Relaxed structures: ZnIn2Se4

One point defect at a time was put into strained ZnIn2Se4: Zn vacancy; In-on-Zn antisite; In vacancy (site 2 of 2). The perfect cell has 35 atoms. Its lattice was held, and the atoms relaxed.

ZnIn2Se4 (I-4), under -1% of biaxial strain in the (001) plane, relaxed in PBEsol:
{"group": "I-4", "cell": {"a": 5.619, "c": 11.617}, "sites": [["In", "2b", 0, 0, 0.5], ["In", "2c", 0, 0.5, 0.25], ["Se", "8g", 0.2096, 0.2676, 0.8674], ["Zn", "2a", 0, 0, 0]]}

A neutral Zn vacancy in ZnIn2Se4 (I-4), under -1% of biaxial strain in the (001) plane, 35-atom cell, spin-polarized, relaxed in PBEsol:
{"group": "I-4", "cell": {"a": 12.564, "c": 11.617}, "sites": [["In", "2b", 0, 0, 0.5], ["In", "2d", 0, 0.5, 0.75], ["In", "8g", 0.0943, 0.8003, 0.2455], ["In", "8g", 0.1021, 0.2971, 0.0013], ["Se", "8g", 0.0362, 0.1614, 0.6342], ["Se", "8g", 0.0371, 0.6356, 0.3687], ["Se", "8g", 0.0562, 0.128, 0.1153], ["Se", "8g", 0.0619, 0.6658, 0.8679], ["Se", "8g", 0.2349, 0.7642, 0.6354], ["Zn", "8g", 0.1008, 0.2991, 0.5012]]}

A neutral In-on-Zn antisite in ZnIn2Se4 (I-4), under -1% of biaxial strain in the (001) plane, 35-atom cell, relaxed in PBEsol:
{"group": "I-4", "cell": {"a": 12.564, "c": 11.617}, "sites": [["In", "2a", 0, 0, 0], ["In", "2c", 0, 0.5, 0.25], ["In", "2d", 0, 0.5, 0.75], ["In", "8g", 0.0998, 0.8048, 0.2474], ["In", "8g", 0.1025, 0.2977, 0.5041], ["Se", "8g", 0.034, 0.6631, 0.8831], ["Se", "8g", 0.0343, 0.1329, 0.6175], ["Se", "8g", 0.0643, 0.1662, 0.1156], ["Se", "8g", 0.0706, 0.6458, 0.3915], ["Se", "8g", 0.234, 0.2636, 0.883], ["Zn", "8g", 0.1006, 0.7997, 0.7509]]}

A neutral In vacancy (site 2 of 2) in ZnIn2Se4 (I-4), under -1% of biaxial strain in the (001) plane, 35-atom cell, spin-polarized, relaxed in PBEsol:
{"group": "I-4", "cell": {"a": 12.564, "c": 11.617}, "sites": [["In", "2a", 0, 0, 0], ["In", "8g", 0.1001, 0.3058, 0.5083], ["In", "8g", 0.1002, 0.8098, 0.7453], ["Se", "8g", 0.0305, 0.1655, 0.1314], ["Se", "8g", 0.0379, 0.6425, 0.854], ["Se", "8g", 0.0391, 0.5997, 0.3771], ["Se", "8g", 0.0698, 0.1355, 0.6307], ["Se", "8g", 0.2393, 0.7598, 0.1255], ["Zn", "2b", 0, 0, 0.5], ["Zn", "8g", 0.0951, 0.304, 0.9965]]}
